Computed properties of CdHgZnS3 (Imm2)

The starting structure is that of CdS (F-43m), with 1/3 of the Cd replaced by Zn and 1/3 of the Cd replaced by Hg in one ordered arrangement.

We optimised the atoms and lattice with plane-wave LDA in VASP, keeping the symmetry. We then ran the hybrid PBE0@PBE (GPAW) on the result. For comparison we relaxed it with the machine-learned potential PET-OMAD-S+D3(BJ).

Computing times, on virtual CPUs of a shared server
Method | k-points | One run
LDA (VASP) | 6×6×6 | not given
PBE0@PBE (GPAW) | 4×4×4 | 16 min on 4 CPUs
PET-OMAD-S+D3(BJ) | n/a | under 1 s on 1 CPU
One run is the wall time to compute the 6-atom cell from scratch, at fixed geometry with those k-points, plus any analysis of its bands, orbitals and charges, which differs between methods.

Spin-orbit coupling is left out of the properties listed below, though the crystal holds Hg. The formation energy's elemental references include the S8 molecule.

The crystal is orthorhombic (Imm2). Its primitive cell in extended XYZ format, in Å:
6
Lattice="0 -3.965 0 -3.9578 0 0 1.9789 -1.9825 -8.5488" pbc="T T T"
S 0 -1.982 -4.056
S -1.979 -3.965 -7.153
S -1.979 -3.965 -1.62
Zn -1.979 -1.982 -2.838
Cd 0 -3.965 -0.103
Hg 0 -3.965 -5.602

Zn has 4 S at 2.32 to 2.33 Å; Cd has 4 S at 2.49 Å; Hg has 4 S at 2.51 Å.

Property | LDA | PBE0@PBE | PET-OMAD-S+D3(BJ)
Band gap (eV) | 0.56 | 2.42 | n/a
Formation energy (eV/atom) | −0.587 | n/a | −0.576
Volume per atom (Å³) | 22.36 | n/a | 22.26
Bulk modulus (GPa) | 73 | n/a | 70
Harmonic-mean electron mass (m_e) | 0.080 | n/a | n/a
Harmonic-mean hole mass (m_e) | 0.19 | n/a | n/a
Shear modulus (GPa) | 22 | n/a | 19
Highest TO phonon at Γ (cm⁻¹) | 307 | n/a | 308

In LDA the gap is direct; the valence edge is mainly S p; the conduction edge is mainly S s and Hg s. The force field Stillinger-Weber disagrees on the highest TO phonon at Γ, giving 442 cm⁻¹.

At 0 K, LDA finds no imaginary vibration at the zone centre.